Relaxed structures: Sc2In2AlN5

In Sc2In2AlN5, every Al atom was replaced by B, Ga or Y. Each began in the structure of Sc2In2AlN5, and the atoms and the lattice relaxed within its symmetry.

Sc2In2AlN5 (Imm2), relaxed in LDA (CP2K):
{"group": "Imm2", "cell": {"a": 3.128, "b": 4.501, "c": 15.642}, "sites": [["Al", "2a", 0, 0, 0.0006], ["In", "2a", 0, 0, 0.1957], ["In", "2a", 0, 0, 0.4032], ["N", "2b", 0, 0.5, 0.005], ["N", "2b", 0, 0.5, 0.202], ["N", "2b", 0, 0.5, 0.4085], ["N", "2b", 0, 0.5, 0.5855], ["N", "2b", 0, 0.5, 0.7993], ["Sc", "2a", 0, 0, 0.5972], ["Sc", "2a", 0, 0, 0.8031]]}

Sc2In2GaN5 (Imm2), relaxed in LDA (CP2K):
{"group": "Imm2", "cell": {"a": 3.158, "b": 4.537, "c": 15.682}, "sites": [["Ga", "2a", 0, 0, 0.0001], ["In", "2a", 0, 0, 0.1972], ["In", "2a", 0, 0, 0.4032], ["N", "2b", 0, 0.5, 0.0046], ["N", "2b", 0, 0.5, 0.2016], ["N", "2b", 0, 0.5, 0.4049], ["N", "2b", 0, 0.5, 0.5895], ["N", "2b", 0, 0.5, 0.7998], ["Sc", "2a", 0, 0, 0.5972], ["Sc", "2a", 0, 0, 0.8019]]}

Sc2In2YN5 (Imm2), relaxed in PBEsol (VASP):
{"group": "Imm2", "cell": {"a": 3.274, "b": 4.66, "c": 16.264}, "sites": [["In", "2a", 0, 0, 0.1992], ["In", "2a", 0, 0, 0.3994], ["N", "2b", 0, 0.5, 0.0088], ["N", "2b", 0, 0.5, 0.2005], ["N", "2b", 0, 0.5, 0.3924], ["N", "2b", 0, 0.5, 0.6004], ["N", "2b", 0, 0.5, 0.8006], ["Sc", "2a", 0, 0, 0.6029], ["Sc", "2a", 0, 0, 0.797], ["Y", "2a", 0, 0, 0.9988]]}

Sc2In2YN5 (Imm2), relaxed in LDA (CP2K):
{"group": "Imm2", "cell": {"a": 3.251, "b": 4.62, "c": 16.141}, "sites": [["In", "2a", 0, 0, 0.1989], ["In", "2a", 0, 0, 0.3997], ["N", "2b", 0, 0.5, 0.0097], ["N", "2b", 0, 0.5, 0.2006], ["N", "2b", 0, 0.5, 0.3922], ["N", "2b", 0, 0.5, 0.5999], ["N", "2b", 0, 0.5, 0.8006], ["Sc", "2a", 0, 0, 0.6029], ["Sc", "2a", 0, 0, 0.7968], ["Y", "2a", 0, 0, 0.9986]]}
